Pt5PdZn4 (P4/mmm)

The starting structure is a calculated one from the Alexandria database (agm003639023).

Our DFT code relaxed the cell in r2SCAN, with our DFT code's soft PAW datasets, plane waves to 500 eV, Gaussian smearing of 0.1 eV. That geometry also served for the hybrid HSE06 (our DFT code). A copy was also relaxed with PBEsol (our DFT code) and the machine-learned potential PET-OMat-S.

Computing times, on virtual CPUs of a shared AMD EPYC server
Method | k-points | One run
r2SCAN (our DFT code) | 12×12×2 | 89 s on 1 CPU
r2SCAN (VASP) | 12×12×2 | not given
PBEsol (our DFT code) | 12×12×2 | 52 s on 1 CPU
HSE06 (our DFT code) | 11×11×2 | 42 s on 8 CPUs
HISS (our DFT code) | 11×11×2 | 33 s on 8 CPUs
PET-OMat-S | n/a | under 1 s on 1 CPU
One run is the wall time to compute the 10-atom cell from scratch, at fixed geometry with those k-points, plus any analysis of its bands, orbitals and charges, which differs between methods.

HSE06 tends to make a metal's bands too wide and its moments too large, so a GGA is often nearer to measurement. The density of states is a broadened average over interpolated bands, and can be 20% or more from the value at the Fermi level itself.

The crystal is tetragonal (P4/mmm). Its primitive cell in extended XYZ format, in Å:
10
Lattice="2.8267 0 0 0 2.8267 0 0 0 17.9613" pbc="T T T"
Zn 0 0 3.687
Zn 0 0 14.274
Zn 0 0 7.215
Zn 0 0 10.746
Pd 0 0 0
Pt 1.413 1.413 8.981
Pt 1.413 1.413 1.982
Pt 1.413 1.413 15.979
Pt 1.413 1.413 5.465
Pt 1.413 1.413 12.496

At 0 K, PBEsol finds no imaginary vibration at the zone centre.

Property | r2SCAN | HSE06 | PBEsol | PET-OMat-S
Formation energy (eV/atom) | −0.518 | n/a | −0.463 | −0.466
Volume per atom (Å³) | 14.35 | n/a | 14.13 | 14.79
Bulk modulus (GPa) | n/a | n/a | 211 | 177
Density of states at E_F (states/eV per atom) | 0.38 | 0.30 | 0.43 | n/a
Shear modulus (GPa) | n/a | n/a | 74 | 61
Debye temperature from elasticity (K) | n/a | n/a | 300 | 273
Highest phonon at Γ (cm⁻¹) | n/a | n/a | 223 | 209

It has no band gap in r2SCAN, and the states at the Fermi level are mainly Pt d and Pd d. It has none in HSE06 or HISS either.